Relaxed structures: Ti4MnSe8

In Ti4MnSe8, every Ti atom was replaced by V or Sb. Each began in the structure of Ti4MnSe8, and the atoms and the lattice relaxed within its symmetry.

Ti4MnSe8 (R-3m), spin-polarized, relaxed in r2SCAN (VASP) (doubtful):
{"group": "R-3m", "cell": {"a": 7.185, "c": 19.268}, "sites": [["Mn", "3a", 0, 0, 0], ["Se", "6c", 0, 0, 0.2445], ["Se", "18h", 0.0004, 0.5002, 0.2468], ["Ti", "3b", 0, 0, 0.5], ["Ti", "9d", 0, 0.5, 0.5]]}

Sb4MnSe8 (R-3m), spin-polarized, relaxed in r2SCAN (VASP):
{"group": "R-3m", "cell": {"a": 7.872, "c": 19.147}, "sites": [["Mn", "3a", 0, 0, 0], ["Sb", "3b", 0, 0, 0.5], ["Sb", "9d", 0, 0.5, 0.5], ["Se", "6c", 0, 0, 0.2535], ["Se", "18h", 0.006, 0.503, 0.7446]]}

Sb4MnSe8 (R-3m), held on the lattice of Ti4MnSe8, spin-polarized, relaxed in PBEsol (Quantum ESPRESSO):
{"group": "R-3m", "cell": {"a": 7.002, "c": 18.755}, "sites": [["Mn", "3a", 0, 0, 0], ["Sb", "3b", 0, 0, 0.5], ["Sb", "9d", 0, 0.5, 0.5], ["Se", "6c", 0, 0, 0.2655], ["Se", "18h", 0.0043, 0.5022, 0.2661]]}

Sb4MnSe8 (R-3m), held on the lattice of Ti4MnSe8, spin-polarized, relaxed in r2SCAN (VASP) (doubtful):
{"group": "R-3m", "cell": {"a": 7.186, "c": 19.268}, "sites": [["Mn", "3a", 0, 0, 0], ["Sb", "3b", 0, 0, 0.5], ["Sb", "9d", 0, 0.5, 0.5], ["Se", "6c", 0, 0, 0.2592], ["Se", "18h", 0.0047, 0.5023, 0.2602]]}
